Relaxed structures: Cu2HgSnTe4

In Cu2HgSnTe4, one Cu atom in 8 was replaced by Ca, Mn or Pd. All runs used one cell of 32 atoms, in which the atoms and the lattice relaxed.

Cu2HgSnTe4 (I-42m), relaxed in PBEsol (GPAW):
{"group": "I-42m", "cell": {"a": 6.241, "c": 12.148}, "sites": [["Cu", "4d", 0, 0.5, 0.25], ["Hg", "2a", 0, 0, 0], ["Sn", "2b", 0, 0, 0.5], ["Te", "8i", 0.2495, 0.2495, 0.3561]]}

Ca substituting for Cu in Cu2HgSnTe4 (I-42m), 1 in 8, relaxed in r2SCAN (VASP):
{"group": "I-4", "cell": {"a": 9.027, "c": 24.83}, "sites": [["Ca", "2b", 0, 0, 0.5], ["Cu", "2a", 0, 0, 0], ["Cu", "2c", 0, 0.5, 0.25], ["Cu", "2d", 0, 0.5, 0.75], ["Cu", "4e", 0, 0, 0.2539], ["Cu", "4f", 0, 0.5, 0.5023], ["Hg", "8g", 0.2316, 0.7529, 0.8701], ["Sn", "8g", 0.2409, 0.2447, 0.8719], ["Te", "8g", 0.0009, 0.2799, 0.435], ["Te", "8g", 0.0021, 0.7545, 0.2005], ["Te", "8g", 0.0023, 0.2492, 0.9473], ["Te", "8g", 0.0037, 0.7474, 0.6965]]}

Ca substituting for Cu in Cu2HgSnTe4 (I-42m), 1 in 8, relaxed in PBEsol (GPAW):
{"group": "I-4", "cell": {"a": 8.951, "c": 24.509}, "sites": [["Ca", "2b", 0, 0, 0.5], ["Cu", "2a", 0, 0, 0], ["Cu", "2c", 0, 0.5, 0.25], ["Cu", "2d", 0, 0.5, 0.75], ["Cu", "4e", 0, 0, 0.2539], ["Cu", "4f", 0, 0.5, 0.503], ["Hg", "8g", 0.2348, 0.753, 0.8706], ["Sn", "8g", 0.2399, 0.2448, 0.8716], ["Te", "8g", 0.0003, 0.2488, 0.9477], ["Te", "8g", 0.0005, 0.7543, 0.2012], ["Te", "8g", 0.0007, 0.2814, 0.4354], ["Te", "8g", 0.0018, 0.7474, 0.697]]}

Mn substituting for Cu in Cu2HgSnTe4 (I-42m), 1 in 8, spin-polarized, relaxed in r2SCAN (VASP):
{"group": "I-4", "cell": {"a": 8.958, "c": 24.663}, "sites": [["Cu", "2a", 0, 0, 0], ["Cu", "2c", 0, 0.5, 0.25], ["Cu", "2d", 0, 0.5, 0.75], ["Cu", "4e", 0, 0, 0.2502], ["Cu", "4f", 0, 0.5, 0.5022], ["Hg", "8g", 0.2395, 0.7499, 0.8723], ["Mn", "2b", 0, 0, 0.5], ["Sn", "8g", 0.2462, 0.25, 0.8738], ["Te", "8g", 0.0002, 0.7392, 0.4429], ["Te", "8g", 0.0023, 0.2491, 0.9469], ["Te", "8g", 0.0024, 0.7499, 0.6972], ["Te", "8g", 0.0029, 0.7504, 0.1975]]}

Mn substituting for Cu in Cu2HgSnTe4 (I-42m), 1 in 8, spin-polarized, relaxed in PBEsol (GPAW):
{"group": "I-4", "cell": {"a": 8.878, "c": 24.308}, "sites": [["Cu", "2a", 0, 0, 0], ["Cu", "2c", 0, 0.5, 0.25], ["Cu", "2d", 0, 0.5, 0.75], ["Cu", "4e", 0, 0, 0.25], ["Cu", "4f", 0, 0.5, 0.5023], ["Hg", "8g", 0.2432, 0.7497, 0.8731], ["Mn", "2b", 0, 0, 0.5], ["Sn", "8g", 0.2473, 0.2503, 0.874], ["Te", "8g", 0.0009, 0.7501, 0.6976], ["Te", "8g", 0.001, 0.2489, 0.9472], ["Te", "8g", 0.001, 0.7419, 0.4448], ["Te", "8g", 0.0013, 0.7501, 0.1977]]}

Pd substituting for Cu in Cu2HgSnTe4 (I-42m), 1 in 8, relaxed in r2SCAN (VASP):
{"group": "I-4", "cell": {"a": 8.863, "c": 24.89}, "sites": [["Cu", "2a", 0, 0, 0], ["Cu", "2c", 0, 0.5, 0.25], ["Cu", "2d", 0, 0.5, 0.75], ["Cu", "4e", 0, 0, 0.2519], ["Cu", "4f", 0, 0.5, 0.0001], ["Hg", "8g", 0.2462, 0.7528, 0.8742], ["Pd", "2b", 0, 0, 0.5], ["Sn", "8g", 0.2478, 0.7492, 0.1257], ["Te", "8g", 0.0011, 0.7465, 0.4449], ["Te", "8g", 0.0016, 0.7519, 0.1978], ["Te", "8g", 0.0017, 0.749, 0.6956], ["Te", "8g", 0.0037, 0.2498, 0.9465]]}

Pd substituting for Cu in Cu2HgSnTe4 (I-42m), 1 in 8, relaxed in PBEsol (GPAW):
{"group": "I-4", "cell": {"a": 8.782, "c": 24.641}, "sites": [["Cu", "2a", 0, 0, 0], ["Cu", "2c", 0, 0.5, 0.25], ["Cu", "2d", 0, 0.5, 0.75], ["Cu", "4e", 0, 0, 0.252], ["Cu", "4f", 0, 0.5, 0.0001], ["Hg", "8g", 0.2456, 0.7532, 0.8743], ["Pd", "2b", 0, 0, 0.5], ["Sn", "8g", 0.2478, 0.7488, 0.1256], ["Te", "8g", 0.0001, 0.7489, 0.696], ["Te", "8g", 0.0004, 0.752, 0.1984], ["Te", "8g", 0.0027, 0.2499, 0.9471], ["Te", "8g", 0.003, 0.7468, 0.4454]]}
